Relaxed structures: SiC

In SiC, a fraction x of the Si atoms was replaced by Sn. Every composition used one cell of 8 atoms with 4 of these sites, and the atoms and the lattice relaxed.

SnSi3C4 (P-43m), relaxed in LDA (CP2K):
{"group": "P-43m", "cell": {"a": 4.477}, "sites": [["C", "4e", 0.2673, 0.2673, 0.7327], ["Si", "3c", 0, 0.5, 0.5], ["Sn", "1a", 0, 0, 0]]}

SnSiC2 (P-4m2), relaxed in LDA (CP2K):
{"group": "P-4m2", "cell": {"a": 3.27, "c": 4.657}, "sites": [["C", "2g", 0, 0.5, 0.2869], ["Si", "1c", 0.5, 0.5, 0.5], ["Sn", "1a", 0, 0, 0]]}

Sn3SiC4 (P-43m), relaxed in PBE (VASP):
{"group": "P-43m", "cell": {"a": 4.902}, "sites": [["C", "4e", 0.2714, 0.2714, 0.2714], ["Si", "1b", 0.5, 0.5, 0.5], ["Sn", "3d", 0, 0, 0.5]]}

Sn3SiC4 (P-43m), relaxed in LDA (CP2K):
{"group": "P-43m", "cell": {"a": 4.795}, "sites": [["C", "4e", 0.2695, 0.2695, 0.2695], ["Si", "1b", 0.5, 0.5, 0.5], ["Sn", "3d", 0, 0, 0.5]]}

SnC (F-43m), relaxed in PBE (VASP):
{"group": "F-43m", "cell": {"a": 5.087}, "sites": [["C", "4a", 0, 0, 0], ["Sn", "4c", 0.25, 0.25, 0.25]]}

SnC (F-43m), relaxed in r2SCAN (VASP):
{"group": "F-43m", "cell": {"a": 5.06}, "sites": [["C", "4a", 0, 0, 0], ["Sn", "4c", 0.25, 0.25, 0.25]]}

SnC (F-43m), relaxed in LDA (CP2K):
{"group": "F-43m", "cell": {"a": 4.958}, "sites": [["C", "4a", 0, 0, 0], ["Sn", "4c", 0.25, 0.25, 0.25]]}
